Relaxed structures: Ti2PdAu

The amount of Ga in Ti2PdAu was varied, by putting it in place of one Au atom in cells of 32 and 16 atoms. In each cell the atoms and the lattice relaxed.

Ga substituting for Au in Ti2PdAu (Pmm2), 12.5% Ga, relaxed in PBEsol (Quantum ESPRESSO):
{"group": "Imm2", "cell": {"a": 9.224, "b": 11.01, "c": 9.788}, "sites": [["Au", "2a", 0, 0, 0.3421], ["Au", "2a", 0, 0, 0.8385], ["Au", "2b", 0, 0.5, 0.8392], ["Au", "4d", 0, 0.2504, 0.8393], ["Au", "4d", 0, 0.2537, 0.3388], ["Ga", "2b", 0, 0.5, 0.3401], ["Pd", "4c", 0.2472, 0.5, 0.1626], ["Pd", "4c", 0.2488, 0, 0.1616], ["Pd", "8e", 0.2495, 0.2501, 0.6579], ["Ti", "4d", 0, 0.1241, 0.0965], ["Ti", "4d", 0, 0.1268, 0.5955], ["Ti", "4d", 0, 0.3746, 0.096], ["Ti", "4d", 0, 0.3781, 0.5918], ["Ti", "8e", 0.2498, 0.1267, 0.9056], ["Ti", "8e", 0.25, 0.3761, 0.9055]]}

Ga substituting for Au in Ti2PdAu (Pmm2), 25% Ga, relaxed in PBEsol (Quantum ESPRESSO):
{"group": "Fmm2", "cell": {"a": 9.202, "b": 10.992, "c": 9.775}, "sites": [["Au", "4a", 0, 0, 0.9648], ["Au", "8c", 0, 0.2473, 0.4631], ["Ga", "4a", 0, 0, 0.464], ["Pd", "8b", 0.25, 0.25, 0.2818], ["Pd", "8d", 0.2453, 0, 0.2912], ["Ti", "8c", 0, 0.1205, 0.7164], ["Ti", "8c", 0, 0.1274, 0.2205], ["Ti", "16e", 0.2499, 0.1255, 0.0313]]}
